Relaxed structures from a DFT study of interstitial B in SrTiO3 (Pm-3m)

They can include metastable forms and reference structures, such as a clean host or a free molecule. Learned potentials proposed many of the starting structures, and made any amorphous part.

A periodic cell (1 B, 36 O, 12 Sr and 12 Ti atoms, charge -1), relaxed in DD-RSH-CAM:
61
Lattice="3.9067 7.8133 3.9067 3.9067 3.9067 -7.8133 -3.9067 7.8133 -3.9067" pbc="T T T"
O -0.003 9.824 -9.674
O 2.022 9.701 -7.793
O 1.858 13.73 -7.815
Sr 3.922 15.637 -7.789
Sr 0.022 11.62 -7.689
O 3.909 13.687 -5.953
B 3.904 5.387 -5.906
Ti 1.86 5.939 -5.88
O 3.92 6.676 -5.934
O -1.88 7.822 -5.858
Ti 1.963 9.717 -5.857
Ti -1.943 9.754 -5.853
O -0.024 9.873 -5.893
O 2.009 11.717 -5.903
Ti 1.961 13.681 -5.882
O 1.674 7.88 -5.79
O 3.909 9.653 -5.783
O 5.803 11.722 -5.799
O 0.019 13.624 -5.751
O 1.948 15.585 -5.81
O 2.105 5.832 -3.914
Sr -0.026 7.823 -3.88
O -1.885 9.745 -3.875
O 5.934 9.713 -3.896
O 1.912 9.817 -3.889
Sr 0.037 11.735 -3.94
Sr 3.907 11.706 -3.936
O 2.064 13.62 -3.888
O 5.761 13.724 -3.873
Sr 3.886 15.66 -3.95
Sr 3.923 7.888 -3.778
O 0.044 5.765 -2.087
O 0.022 13.812 -2.074
Ti -1.953 5.931 -1.982
Ti 1.959 5.861 -2.016
O 1.975 7.766 -1.991
O 3.873 9.675 -1.994
Ti -1.864 9.841 -1.959
Ti 1.945 9.765 -1.951
Ti 5.845 9.842 -1.952
O 5.607 11.616 -1.977
O -1.651 11.796 -1.977
Ti 1.967 13.658 -1.979
O -0.002 1.912 -1.859
O 1.941 3.892 -1.926
O -1.719 7.705 -1.89
O 1.889 11.7 -1.904
O 0.076 9.66 -1.843
O 3.831 13.589 -1.807
Sr -0.002 4.007 -0.212
Sr -0.034 15.488 -0.179
O 1.853 5.894 0.001
Sr 0.017 7.81 0.007
Sr 3.914 7.818 -0.028
O 2.051 9.714 0.019
O 5.799 9.761 0.031
Sr 3.897 11.701 -0.022
O 1.819 13.683 0.01
Ti 1.962 5.813 1.91
Ti 1.947 9.769 1.938
O 1.957 11.68 1.928

A periodic cell (1 B, 36 O, 12 Sr and 12 Ti atoms, charge +2, net moment 1 μB), relaxed in DD-RSH-CAM:
61
Lattice="3.9067 7.8133 3.9067 3.9067 3.9067 -7.8133 -3.9067 7.8133 -3.9067" pbc="T T T"
O 1.961 7.79 -9.687
Ti 1.944 9.832 -9.747
O 1.978 11.756 -9.735
O 1.979 15.612 -9.723
Sr -0.017 7.882 -7.826
O -1.792 9.776 -7.787
O 1.848 9.799 -7.813
Sr 0.013 11.694 -7.759
O 2.221 13.683 -7.773
Sr 3.919 11.671 -7.74
Sr 3.941 15.671 -7.733
O 2.722 5.848 -7.574
B 3.93 5.86 -6.954
Ti -2.038 9.767 -5.991
O 3.928 9.758 -5.959
O 1.903 7.785 -5.863
Ti 5.799 9.722 -5.88
O 1.983 15.625 -5.851
O 3.911 17.597 -5.947
O -1.966 7.868 -5.77
Ti 1.871 9.748 -5.784
O 1.971 11.744 -5.845
O 5.876 11.72 -5.775
Ti 2.024 13.672 -5.761
Ti 1.781 5.861 -5.716
O -0.038 9.787 -5.65
O 3.925 5.863 -5.596
O 3.961 13.663 -5.549
O 2.119 9.751 -3.982
O -1.888 5.849 -3.905
O 1.795 5.809 -3.902
Sr -0.036 7.785 -3.878
Sr 3.92 7.847 -3.865
O 5.783 9.74 -3.885
Sr 3.881 11.642 -3.925
Sr 0.004 11.778 -3.932
O 1.815 13.723 -3.903
O -2.685 9.774 -3.675
O -0.022 9.777 -2.218
O 3.912 5.84 -2.072
O 3.919 13.697 -2.144
O 1.969 7.73 -1.962
Ti 1.999 9.757 -1.975
Ti 5.851 9.786 -1.98
O 5.811 11.724 -1.953
O 2.001 11.792 -1.964
Ti 1.909 13.611 -1.966
O 1.918 3.866 -1.867
O -0.025 5.902 -1.899
Ti 2.005 5.908 -1.94
O 0.003 13.628 -1.914
O 3.941 9.733 -1.807
Ti -1.759 9.785 -1.767
Sr -0.014 15.26 -0.163
Sr -0.045 4.277 -0.149
O 2.018 5.868 0.015
Sr 3.915 7.773 -0.029
Sr 3.859 11.732 0.022
O 1.712 9.764 0.067
O 3.885 9.757 1.659
Ti 1.977 9.76 1.827

A periodic cell (36 O, 12 Sr and 12 Ti atoms), relaxed in DD-RSH-CAM:
60
Lattice="3.9067 7.8133 3.9067 3.9067 3.9067 -7.8133 -3.9067 7.8133 -3.9067" pbc="T T T"
O 1.945 11.711 -9.754
O 0.012 9.743 -9.733
O 1.987 9.754 -7.801
Sr -0.008 11.737 -7.832
O 1.935 13.673 -7.81
O 1.977 3.895 -5.86
Ti 1.939 5.888 -5.893
O 3.918 5.875 -5.884
O -1.927 7.808 -5.855
Ti -1.963 9.778 -5.889
O 0.01 9.781 -5.879
Ti 1.943 9.793 -5.893
O 1.978 11.708 -5.859
Ti 1.949 13.703 -5.892
O 3.914 13.681 -5.882
O 1.944 15.609 -5.85
O 0.008 5.839 -5.827
O 1.943 7.804 -5.847
O 3.917 9.743 -5.832
O 5.85 11.711 -5.845
O 0.011 13.649 -5.83
O 1.989 5.848 -3.9
Sr -0.006 7.83 -3.93
Sr 3.895 7.838 -3.928
O -1.92 9.759 -3.898
O 1.939 9.769 -3.896
O 5.895 9.753 -3.894
Sr -0.011 11.735 -3.934
Sr 3.902 11.735 -3.94
O 1.989 13.662 -3.895
O 5.84 13.675 -3.895
Sr 3.902 15.646 -3.936
O -1.932 3.894 -1.954
Ti -1.959 5.884 -1.988
O 0.009 5.868 -1.975
Ti 1.948 5.88 -1.99
O 1.981 7.801 -1.952
Ti -1.968 9.787 -1.98
Ti 1.941 9.789 -1.985
O 3.921 9.775 -1.974
Ti 5.857 9.799 -1.984
O -1.924 11.713 -1.951
O 0.009 13.688 -1.97
Ti 1.939 13.687 -1.991
O 0.007 1.932 -1.925
O 1.945 3.899 -1.94
O 0.013 9.746 -1.926
O 1.947 11.712 -1.936
Sr -0.007 3.921 -0.034
O 1.935 5.862 0.012
Sr -0.007 7.832 -0.025
Sr 3.899 7.83 -0.028
O 1.985 9.752 0.01
O 5.843 9.764 0.009
Sr -0.006 11.74 -0.024
Sr 3.903 11.734 -0.023
O 1.935 13.673 0.014
Ti 1.936 5.876 1.918
Ti 1.948 9.786 1.92
Sr 3.897 7.826 3.877
